Relaxed structures: Fe3Co2

Films of Fe3Co2 with (0001) faces were cut to different thicknesses. Each has the bulk's composition, and bare surfaces. Indices refer to the conventional cell of the ordered crystal (R-3m). On the cubic axes of the simpler crystal in which Fe and Co aren't told apart, (0001) is of the type {111}. The in-plane lattice was held at the bulk's, and all atoms relaxed.

Fe3Co2 (R-3m), spin-polarized, relaxed in PBE:
{"group": "R-3m", "cell": {"a": 4.023, "c": 12.298}, "sites": [["Co", "6c", 0, 0, 0.299], ["Fe", "3b", 0, 0, 0.5], ["Fe", "6c", 0, 0, 0.1002]]}

The (0001) surface of Fe3Co2 (R-3m), 4.1 Å film, spin-polarized, relaxed in PBE:
5
Lattice="4.0233 0 0 -2.0117 3.4843 0 0 0 16.2555" pbc="T T F"
Co 2.012 1.161 6.689
Fe 0 0 7.304
Fe 0 2.323 8.128
Fe 2.012 1.161 8.952
Co 0 0 9.567

The (0001) surface of Fe3Co2 (R-3m), 8.2 Å film, spin-polarized, relaxed in PBE:
10
Lattice="4.0233 0 0 -2.0117 3.4843 0 0 0 20.3548" pbc="T T F"
Co 2.012 1.161 6.672
Fe 0 0 7.326
Fe 0 2.323 8.047
Fe 2.012 1.161 8.952
Co 0 0 9.751
Co 0 2.323 10.604
Fe 2.012 1.161 11.403
Fe 0 0 12.308
Fe 0 2.323 13.028
Co 2.012 1.161 13.683

The (0001) surface of Fe3Co2 (R-3m), 12.3 Å film, spin-polarized, relaxed in PBE:
15
Lattice="4.0233 0 0 -2.0117 3.4843 0 0 0 24.4541" pbc="T T F"
Co 2.012 1.161 6.668
Fe 0 0 7.326
Fe 0 2.323 8.039
Fe 2.012 1.161 8.95
Co 0 0 9.745
Co 0 2.323 10.591
Fe 2.012 1.161 11.416
Fe 0 0 12.227
Fe 0 2.323 13.038
Co 2.012 1.161 13.863
Co 0 0 14.709
Fe 0 2.323 15.504
Fe 2.012 1.161 16.415
Fe 0 0 17.128
Co 0 2.323 17.786
